Relaxed structures: AuIn4Sb

Films of AuIn4Sb with (11-20) faces were cut to different thicknesses. Each has the bulk's composition, and bare surfaces. Indices refer to the conventional cell of the ordered crystal (R-3m). The in-plane lattice was held at the bulk's, and all atoms relaxed.

The (11-20) surface of AuIn4Sb (R-3m), 4.6 Å film, relaxed in r2SCAN:
12
Lattice="9.1667 0.0033 0 -2.3627 7.7017 0 0 0 15.3095" pbc="T T F"
Sb 4.583 0.002 6.037
In 4.731 3.15 6.399
In 2.073 4.555 6.399
In 7.333 1.168 6.674
In -0.529 6.537 6.674
Au -1.181 3.851 6.963
Au 0 0 8.346
In 0.653 2.687 8.635
In 6.151 5.018 8.635
In 3.254 0.704 8.91
In 3.55 7.001 8.91
Sb 3.402 3.852 9.272

The (11-20) surface of AuIn4Sb (R-3m), 4.6 Å film, relaxed in PBEsol:
12
Lattice="9.0846 -0.0031 0 -2.3468 7.6501 0 0 0 15.3095" pbc="T T F"
Sb 4.542 -0.002 6.012
In 4.686 3.105 6.445
In 2.052 4.541 6.445
In 7.263 1.156 6.693
In -0.526 6.491 6.693
Au -1.173 3.825 6.952
Au 0 0 8.358
In 0.648 2.666 8.616
In 6.09 4.981 8.616
In 3.225 0.716 8.865
In 3.513 6.931 8.865
Sb 3.369 3.823 9.298

The (11-20) surface of AuIn4Sb (R-3m), 6.9 Å film, relaxed in r2SCAN:
18
Lattice="9.1667 0.0033 0 -2.3627 7.7017 0 0 0 17.619" pbc="T T F"
In 5.085 3.199 6.119
In 1.719 4.506 6.119
Sb 4.583 0.002 6.462
In 7.811 1.062 6.524
In -1.007 6.643 6.524
Au -1.181 3.851 6.713
Au 0 0 8.81
In 2.955 0.785 8.81
In 0.395 2.894 8.81
Sb 3.402 3.852 8.81
In 6.409 4.811 8.81
In 3.849 6.92 8.81
Au -1.181 3.851 10.906
In 7.811 1.062 11.095
In -1.007 6.643 11.095
Sb 4.583 0.002 11.157
In 5.085 3.199 11.5
In 1.719 4.506 11.5

The (11-20) surface of AuIn4Sb (R-3m), 6.9 Å film, relaxed in PBEsol:
18
Lattice="9.0846 -0.0031 0 -2.3468 7.6501 0 0 0 17.619" pbc="T T F"
In 5.025 3.197 6.166
In 1.713 4.45 6.166
Sb 4.542 -0.002 6.439
In 7.625 1.046 6.626
In -0.887 6.601 6.626
Au -1.173 3.825 6.724
Au 0 0 8.81
In 2.96 0.823 8.81
In 0.398 2.869 8.81
Sb 3.369 3.823 8.81
In 6.339 4.778 8.81
In 3.778 6.824 8.81
Au -1.173 3.825 10.895
In 7.625 1.046 10.994
In -0.887 6.601 10.994
Sb 4.542 -0.002 11.18
In 5.025 3.197 11.453
In 1.713 4.45 11.453

The (11-20) surface of AuIn4Sb (R-3m), 9.2 Å film, relaxed in r2SCAN:
24
Lattice="9.1667 0.0033 0 -2.3627 7.7017 0 0 0 19.9285" pbc="T T F"
In 5.161 3.15 6.234
In 1.643 4.555 6.234
In 8.049 1.101 6.284
In -1.245 6.603 6.284
Sb 4.583 0.002 6.4
Au -1.181 3.851 6.712
In 2.806 0.806 8.598
In 3.998 6.899 8.598
Au 0 0 8.758
In 0.257 2.859 8.895
In 6.548 4.846 8.895
Sb 3.402 3.852 8.961
Sb 4.583 0.002 10.968
In 7.729 0.995 11.034
In -0.925 6.71 11.034
Au -1.181 3.851 11.171
In 5.179 3.049 11.33
In 1.625 4.656 11.33
Au 0 0 13.216
Sb 3.402 3.852 13.528
In -0.064 2.753 13.645
In 6.868 4.952 13.645
In 2.824 0.704 13.695
In 3.98 7.001 13.695

The (11-20) surface of AuIn4Sb (R-3m), 9.2 Å film, relaxed in PBEsol:
24
Lattice="9.0846 -0.0031 0 -2.3468 7.6501 0 0 0 19.9285" pbc="T T F"
In 7.889 1.061 6.33
In 5.103 3.126 6.322
In 1.635 4.521 6.322
In -1.151 6.586 6.33
Sb 4.542 -0.002 6.36
Au -1.173 3.825 6.717
In 2.789 0.802 8.588
In 3.949 6.845 8.588
Au 0 0 8.753
In 0.251 2.844 8.905
In 6.487 4.803 8.905
Sb 3.369 3.823 8.985
Sb 4.542 -0.002 10.943
In 7.661 0.978 11.024
In -0.923 6.669 11.024
Au -1.173 3.825 11.176
In 5.123 3.02 11.341
In 1.615 4.627 11.341
Au 0 0 13.211
In 2.808 0.696 13.607
In 0.023 2.761 13.598
Sb 3.369 3.823 13.569
In 6.715 4.886 13.598
In 3.93 6.951 13.607
